Relaxed structures: RbAuS2

In RbAuS2, every Rb atom was replaced by K or Cs. Each began in the structure of RbAuS2, and the atoms and the lattice relaxed within its symmetry.

RbAuS2 (Cmcm), relaxed in PBEsol (VASP):
{"group": "Cmcm", "cell": {"a": 5.698, "b": 13.529, "c": 6.984}, "sites": [["Au", "4c", 0, 0.498, 0.75], ["Rb", "4c", 0, 0.1745, 0.75], ["S", "8f", 0, 0.3846, 0.0032]]}

RbAuS2 (Cmcm), relaxed in r2SCAN (VASP):
{"group": "Cmcm", "cell": {"a": 5.747, "b": 13.733, "c": 7.005}, "sites": [["Au", "4c", 0, 0.4985, 0.75], ["Rb", "4c", 0, 0.1744, 0.75], ["S", "8f", 0, 0.3853, 0.0023]]}

RbAuS2 (Cmcm), relaxed in TPSS (VASP):
{"group": "Cmcm", "cell": {"a": 5.827, "b": 14.038, "c": 7.055}, "sites": [["Au", "4c", 0, 0.4982, 0.75], ["Rb", "4c", 0, 0.1743, 0.75], ["S", "8f", 0, 0.3872, 0.0029]]}

KAuS2 (Cmcm), relaxed in PBEsol (VASP):
{"group": "Cmcm", "cell": {"a": 5.375, "b": 13.291, "c": 6.959}, "sites": [["Au", "4c", 0, 0.4979, 0.75], ["K", "4c", 0, 0.1776, 0.75], ["S", "8f", 0, 0.3821, 0.0034]]}

KAuS2 (Cmcm), relaxed in r2SCAN (VASP):
{"group": "Cmcm", "cell": {"a": 5.353, "b": 13.508, "c": 6.982}, "sites": [["Au", "4c", 0, 0.4983, 0.75], ["K", "4c", 0, 0.1799, 0.75], ["S", "8f", 0, 0.3831, 0.0026]]}

CsAuS2 (Cmcm), relaxed in PBEsol (VASP):
{"group": "Cmcm", "cell": {"a": 6.064, "b": 13.82, "c": 7.011}, "sites": [["Au", "4c", 0, 0.498, 0.75], ["Cs", "4c", 0, 0.1717, 0.75], ["S", "8f", 0, 0.3875, 0.0033]]}

CsAuS2 (Cmcm), relaxed in r2SCAN (VASP):
{"group": "Cmcm", "cell": {"a": 6.195, "b": 14.043, "c": 7.026}, "sites": [["Au", "4c", 0, 0.4985, 0.75], ["Cs", "4c", 0, 0.169, 0.75], ["S", "8f", 0, 0.3881, 0.0023]]}

CsAuS2 (Cmcm), relaxed in TPSS (VASP):
{"group": "Cmcm", "cell": {"a": 6.197, "b": 14.375, "c": 7.08}, "sites": [["Au", "4c", 0, 0.4984, 0.75], ["Cs", "4c", 0, 0.1713, 0.75], ["S", "8f", 0, 0.3902, 0.0026]]}

KAuS2 (Cmcm), held on the lattice of RbAuS2, relaxed in HSE06 (VASP):
{"group": "Cmcm", "cell": {"a": 5.76, "b": 13.961, "c": 6.981}, "sites": [["Au", "4c", 0, 0.4984, 0.75], ["K", "4c", 0, 0.1772, 0.75], ["S", "8f", 0, 0.3873, 0.003]]}

KAuS2 (Cmcm), held on the lattice of RbAuS2, relaxed in PBEsol (VASP):
{"group": "Cmcm", "cell": {"a": 5.698, "b": 13.529, "c": 6.984}, "sites": [["Au", "4c", 0, 0.4982, 0.75], ["K", "4c", 0, 0.1739, 0.75], ["S", "8f", 0, 0.3841, 0.0032]]}

KAuS2 (Cmcm), held on the lattice of RbAuS2, relaxed in r2SCAN (VASP):
{"group": "Cmcm", "cell": {"a": 5.746, "b": 13.735, "c": 7.005}, "sites": [["Au", "4c", 0, 0.4985, 0.75], ["K", "4c", 0, 0.1754, 0.75], ["S", "8f", 0, 0.3847, 0.0027]]}
